Relaxed structures: LaMnSi

One point defect at a time was put into LaMnSi: La-on-Mn antisite; La vacancy. The perfect cell has 24 atoms. Its lattice was held, and the atoms relaxed.

A neutral La-on-Mn antisite in LaMnSi (P4/nmm), 24-atom cell, spin-polarized, relaxed in PBEsol (Quantum ESPRESSO):
{"group": "I-4m2", "cell": {"a": 7.958, "c": 15.018}, "sites": [["La", "2a", 0, 0, 0], ["La", "8i", 0, 0.2316, 0.6744], ["La", "8i", 0, 0.2584, 0.1654], ["Mn", "2b", 0, 0, 0.5], ["Mn", "4f", 0, 0.5, 0.0014], ["Mn", "8g", 0.2465, 0.2465, 0.5], ["Si", "8i", 0, 0.2496, 0.4132], ["Si", "8i", 0, 0.2888, 0.8945]]}

A neutral La vacancy in LaMnSi (P4/nmm), 24-atom cell, spin-polarized, relaxed in PBEsol (Quantum ESPRESSO):
{"group": "I4mm", "cell": {"a": 7.958, "c": 15.018}, "sites": [["La", "2a", 0, 0, 0.907], ["La", "4b", 0, 0.5, 0.4118], ["La", "8c", 0.2462, 0.2462, 0.586], ["Mn", "8d", 0, 0.2444, 0.2481], ["Mn", "8d", 0, 0.2546, 0.7528], ["Si", "2a", 0, 0, 0.1551], ["Si", "2a", 0, 0, 0.6722], ["Si", "4b", 0, 0.5, 0.1632], ["Si", "8c", 0.2439, 0.2439, 0.339]]}
